Relaxed structures: Co2NiCu

In Co2NiCu, every Co atom was replaced by Fe, Ru or Rh. Each began in the structure of Co2NiCu, and the atoms and the lattice relaxed within its symmetry.

Co2NiCu (Cm), spin-polarized, relaxed in PBEsol (SIESTA):
{"group": "Cm", "cell": {"a": 9.023, "b": 2.467, "c": 4.295, "beta": 117.11}, "sites": [["Co", "2a", 0.1252, 0, 0.4556], ["Co", "2a", 0.3714, 0.5, 0.5418], ["Cu", "2a", 0.125, 0.5, 0.9546], ["Ni", "2a", 0.3784, 0, 0.048]]}

Fe2NiCu (Cm), spin-polarized, relaxed in PBEsol (SIESTA):
{"group": "Cm", "cell": {"a": 9.237, "b": 2.469, "c": 4.38, "beta": 117.6}, "sites": [["Cu", "2a", 0.3737, 0, 0.0399], ["Fe", "2a", 0.126, 0, 0.4617], ["Fe", "2a", 0.3767, 0.5, 0.5409], ["Ni", "2a", 0.1236, 0.5, 0.9575]]}

Ru2NiCu (Cm), relaxed in PBEsol (SIESTA):
{"group": "Cm", "cell": {"a": 9.228, "b": 2.656, "c": 4.435, "beta": 115.58}, "sites": [["Cu", "2a", 0.1313, 0.5, 0.9551], ["Ni", "2a", 0.3753, 0, 0.0442], ["Ru", "2a", 0.1194, 0, 0.4398], ["Ru", "2a", 0.374, 0.5, 0.561]]}

Rh2NiCu (Cm), relaxed in PBEsol (SIESTA):
{"group": "Cm", "cell": {"a": 9.477, "b": 2.644, "c": 4.422, "beta": 117.07}, "sites": [["Cu", "2a", 0.1301, 0.5, 0.9575], ["Ni", "2a", 0.3748, 0, 0.0438], ["Rh", "2a", 0.1205, 0, 0.4455], ["Rh", "2a", 0.3746, 0.5, 0.5532]]}

Ru2NiCu (Cm), held on the lattice of Co2NiCu, relaxed in LDA (VASP):
{"group": "Cm", "cell": {"a": 8.916, "b": 2.433, "c": 4.246, "beta": 117.1}, "sites": [["Cu", "2a", 0.3673, 0, 0.0377], ["Ni", "2a", 0.1285, 0.5, 0.9627], ["Ru", "2a", 0.1226, 0, 0.4416], ["Ru", "2a", 0.3816, 0.5, 0.5579]]}

Ru2NiCu (Cm), held on the lattice of Co2NiCu, relaxed in PBEsol (SIESTA):
{"group": "Cm", "cell": {"a": 9.022, "b": 2.467, "c": 4.296, "beta": 117.1}, "sites": [["Cu", "2a", 0.3678, 0, 0.038], ["Ni", "2a", 0.1278, 0.5, 0.9625], ["Ru", "2a", 0.1233, 0, 0.4429], ["Ru", "2a", 0.3812, 0.5, 0.5566]]}
